Relaxed structures: K2HSBr

In K2HSBr, every Br atom was replaced by Cl or I. Each began in the structure of K2HSBr, and the atoms and the lattice relaxed within its symmetry.

K2HSBr (P21/m), relaxed in r2SCAN (our DFT code):
{"group": "P2_1/m", "cell": {"a": 6.6, "b": 4.827, "c": 8.967, "beta": 96.89}, "sites": [["Br", "2e", 0.2748, 0.25, 0.6285], ["H", "2e", 0.3702, 0.25, 0.2529], ["K", "2e", 0.2217, 0.75, 0.3717], ["K", "2e", 0.2624, 0.75, 0.8905], ["S", "2e", 0.2349, 0.25, 0.1282]]}

K2HSBr (P21/m), relaxed in vdW-DF3-opt1 (Quantum ESPRESSO):
{"group": "P2_1/m", "cell": {"a": 6.465, "b": 4.762, "c": 8.698, "beta": 98.24}, "sites": [["Br", "2e", 0.2796, 0.25, 0.6298], ["H", "2e", 0.3734, 0.25, 0.2598], ["K", "2e", 0.2171, 0.75, 0.3712], ["K", "2e", 0.2662, 0.75, 0.8918], ["S", "2e", 0.2315, 0.25, 0.128]]}

K2HSBr (P21/m), relaxed in LDA (SIESTA):
{"group": "P2_1/m", "cell": {"a": 6.361, "b": 4.694, "c": 8.545, "beta": 98.22}, "sites": [["Br", "2e", 0.2836, 0.25, 0.63], ["H", "2e", 0.3778, 0.25, 0.2665], ["K", "2e", 0.2147, 0.75, 0.3713], ["K", "2e", 0.2676, 0.75, 0.8931], ["S", "2e", 0.2313, 0.25, 0.1297]]}

K2HSCl (P21/m), relaxed in PBEsol (our DFT code):
{"group": "P2_1/m", "cell": {"a": 6.395, "b": 4.682, "c": 8.659, "beta": 97.15}, "sites": [["Cl", "2e", 0.2745, 0.25, 0.6261], ["H", "2e", 0.3742, 0.25, 0.263], ["K", "2e", 0.2207, 0.75, 0.3829], ["K", "2e", 0.2632, 0.75, 0.8832], ["S", "2e", 0.234, 0.25, 0.1316]]}

K2HSCl (P21/m), relaxed in vdW-DF3-opt1 (Quantum ESPRESSO):
{"group": "P2_1/m", "cell": {"a": 6.325, "b": 4.645, "c": 8.522, "beta": 97.95}, "sites": [["Cl", "2e", 0.2765, 0.25, 0.6279], ["H", "2e", 0.3758, 0.25, 0.2655], ["K", "2e", 0.2198, 0.75, 0.3834], ["K", "2e", 0.2655, 0.75, 0.8826], ["S", "2e", 0.2317, 0.25, 0.1313]]}

K2HSCl (P21/m), relaxed in LDA (SIESTA):
{"group": "P2_1/m", "cell": {"a": 6.222, "b": 4.59, "c": 8.363, "beta": 97.86}, "sites": [["Cl", "2e", 0.2805, 0.25, 0.6282], ["H", "2e", 0.3786, 0.25, 0.2725], ["K", "2e", 0.218, 0.75, 0.3835], ["K", "2e", 0.2673, 0.75, 0.884], ["S", "2e", 0.2311, 0.25, 0.1326]]}

K2HSI (P21/m), relaxed in PBEsol (our DFT code):
{"group": "P2_1/m", "cell": {"a": 6.829, "b": 4.891, "c": 9.221, "beta": 98.42}, "sites": [["H", "2e", 0.3757, 0.25, 0.243], ["I", "2e", 0.2817, 0.25, 0.6317], ["K", "2e", 0.2139, 0.75, 0.3541], ["K", "2e", 0.2619, 0.75, 0.9047], ["S", "2e", 0.2327, 0.25, 0.1235]]}

K2HSI (P21/m), relaxed in vdW-DF3-opt1 (Quantum ESPRESSO):
{"group": "P2_1/m", "cell": {"a": 6.743, "b": 4.882, "c": 9.043, "beta": 99.13}, "sites": [["H", "2e", 0.3712, 0.25, 0.2472], ["I", "2e", 0.2825, 0.25, 0.6295], ["K", "2e", 0.2116, 0.75, 0.3514], ["K", "2e", 0.2662, 0.75, 0.9029], ["S", "2e", 0.2296, 0.25, 0.1215]]}

K2HSI (P21/m), relaxed in LDA (SIESTA):
{"group": "P2_1/m", "cell": {"a": 6.639, "b": 4.782, "c": 8.932, "beta": 99.09}, "sites": [["H", "2e", 0.3785, 0.25, 0.2503], ["I", "2e", 0.2864, 0.25, 0.6293], ["K", "2e", 0.2083, 0.75, 0.3508], ["K", "2e", 0.2666, 0.75, 0.9035], ["S", "2e", 0.2286, 0.25, 0.1226]]}

K2HSCl (P21/m), held on the lattice of K2HSBr, relaxed in r2SCAN (our DFT code):
{"group": "P2_1/m", "cell": {"a": 6.6, "b": 4.827, "c": 8.967, "beta": 96.89}, "sites": [["Cl", "2e", 0.2683, 0.25, 0.6239], ["H", "2e", 0.3697, 0.25, 0.256], ["K", "2e", 0.225, 0.75, 0.3823], ["K", "2e", 0.2606, 0.75, 0.8815], ["S", "2e", 0.236, 0.25, 0.1304]]}

K2HSCl (P21/m), held on the lattice of K2HSBr, relaxed in PBEsol (our DFT code):
{"group": "P2_1/m", "cell": {"a": 6.537, "b": 4.791, "c": 8.848, "beta": 97.52}, "sites": [["Cl", "2e", 0.2701, 0.25, 0.6239], ["H", "2e", 0.3724, 0.25, 0.2595], ["K", "2e", 0.2225, 0.75, 0.3818], ["K", "2e", 0.2615, 0.75, 0.8833], ["S", "2e", 0.2353, 0.25, 0.1302]]}

K2HSCl (P21/m), held on the lattice of K2HSBr, relaxed in vdW-DF3-opt1 (Quantum ESPRESSO):
{"group": "P2_1/m", "cell": {"a": 6.465, "b": 4.762, "c": 8.698, "beta": 98.22}, "sites": [["Cl", "2e", 0.2719, 0.25, 0.6258], ["H", "2e", 0.3743, 0.25, 0.2624], ["K", "2e", 0.2222, 0.75, 0.3819], ["K", "2e", 0.2631, 0.75, 0.8826], ["S", "2e", 0.2337, 0.25, 0.13]]}

K2HSCl (P21/m), held on the lattice of K2HSBr, relaxed in LDA (SIESTA):
{"group": "P2_1/m", "cell": {"a": 6.361, "b": 4.699, "c": 8.54, "beta": 98.22}, "sites": [["Cl", "2e", 0.2756, 0.25, 0.6257], ["H", "2e", 0.3771, 0.25, 0.269], ["K", "2e", 0.2215, 0.75, 0.3817], ["K", "2e", 0.2649, 0.75, 0.8833], ["S", "2e", 0.2331, 0.25, 0.1309]]}
